Orthorhombic LaAlTa2O8 from first principles

LaAlTa2O8 was modelled from ScAlTa2O8 (Imm2; itself made from AlTaO4 by substitution) by replacing Sc by La.

r2SCAN: meta-GGA DFT (our DFT code), gave the structure
HSE06: hybrid DFT (our DFT code), relaxed for itself
PBEsol: plane-wave DFT (our DFT code), relaxed for itself

Computing times, on virtual CPUs of a shared AMD EPYC server
Method | k-points | One run
r2SCAN (our DFT code) | 6×6×6 | 87 s on 1 CPU
PBEsol (our DFT code) | 6×6×6 | 65 s on 1 CPU
r2SCAN+D3(BJ) (our DFT code) | 6×6×6 | 48 s on 1 CPU
TASK (VASP) | 6×6×6 | not given
CAM-B3LYP (VASP) | 3×3×3 | not given
HSE06 (our DFT code) | 3×3×3 | 64 s on 1 CPU
One run is the wall time to compute the 12-atom cell from scratch, at fixed geometry with those k-points, plus any analysis of its bands, orbitals and charges, which differs between methods. Semilocal runs correct the energies, forces and stresses of HSE06 (our DFT code) for a coarse k-mesh, and a single run's time leaves them out.

A static permittivity above about 25 can be sensitive to the pseudopotential for Ta. Programs then differ by 10 to 40%, and two that agree can share an error. The HSE06 k-mesh is coarse, which can put its gap about 0.05 eV off.

Property | Method and value
Band gap (eV) | r2SCAN gives 3.49, HSE06 gives 4.58, PBEsol gives 3.04
Formation energy (eV/atom) | r2SCAN gives −3.178, HSE06 gives −3.028, PBEsol gives −2.969
Volume per atom (Å³) | r2SCAN gives 13.16, HSE06 gives 13.11, PBEsol gives 13.05
Mean static permittivity | PBEsol gives 39.1

In r2SCAN the gap is indirect; the valence edge is mainly O p; the conduction edge is mainly Ta d. CAM-B3LYP typically makes a semiconductor's gap 2.5 eV too wide. The hybrid CAM-B3LYP in the program VASP disagrees on the band gap, giving 7.62 eV.

At 0 K, PBEsol finds it unstable, with imaginary vibration at the zone centre (down to 54i cm⁻¹), though HSE06 finds no imaginary vibration at the zone centre.

The crystal is orthorhombic (Imm2). Its primitive cell in fractional coordinates:
a, b, c = 5.91, 5.91, 5.91 Å; α, β, γ = 107.22°, 114.71°, 106.61°
O 0.4948 0.7997 0.695
O 0.9419 0.2121 0.7298
O 0.5616 0.3523 0.7906
O 0.9696 0.7893 0.8197
O 0.5616 0.771 0.2094
O 0.9696 0.1499 0.1803
O 0.4823 0.2121 0.2702
O 0.1047 0.7997 0.305
Al 0.1436 0.1436 0
La 0.0037 0.5037 0.5
Ta 0.7432 0.7432 0
Ta 0.5233 0.0233 0.5